Relaxed structures: Au3Ag5

One point defect at a time was put into Au3Ag5: Ag vacancy (site 1 of 3); Ag vacancy (site 2 of 3). The perfect cell has 24 atoms. Its lattice was held, and the atoms relaxed.

Au3Ag5 (P-6m2), relaxed in PBE (VASP):
{"group": "P-6m2", "cell": {"a": 5.852, "c": 4.824}, "sites": [["Ag", "1a", 0, 0, 0], ["Ag", "1f", "2/3", "1/3", 0.5], ["Ag", "3j", 0.0002, 0.5001, 0], ["Au", "3k", 0.1667, 0.3334, 0.5]]}

A neutral Ag vacancy (site 1 of 3) in Au3Ag5 (P-6m2), 24-atom cell, relaxed in PBE (VASP):
{"group": "R32", "cell": {"a": 10.136, "c": 14.472}, "sites": [["Ag", "6c", 0, 0, 0.1685], ["Ag", "9d", 0, 0.3341, 0], ["Ag", "9d", 0, 0.8332, 0], ["Ag", "18f", 0.0003, 0.8345, 0.3361], ["Au", "9e", 0, 0.5008, 0.5], ["Au", "18f", 0.0038, 0.5016, 0.1666]]}

A neutral Ag vacancy (site 2 of 3) in Au3Ag5 (P-6m2), 24-atom cell, relaxed in PBE (VASP):
{"group": "R32", "cell": {"a": 10.136, "c": 14.472}, "sites": [["Ag", "6c", 0, 0, 0.3334], ["Ag", "9d", 0, 0.5002, 0], ["Ag", "9e", 0, 0.6663, 0.5], ["Ag", "18f", 0.0048, 0.5022, 0.6669], ["Au", "9e", 0, 0.168, 0.5], ["Au", "18f", 0.0012, 0.1653, 0.8347]]}
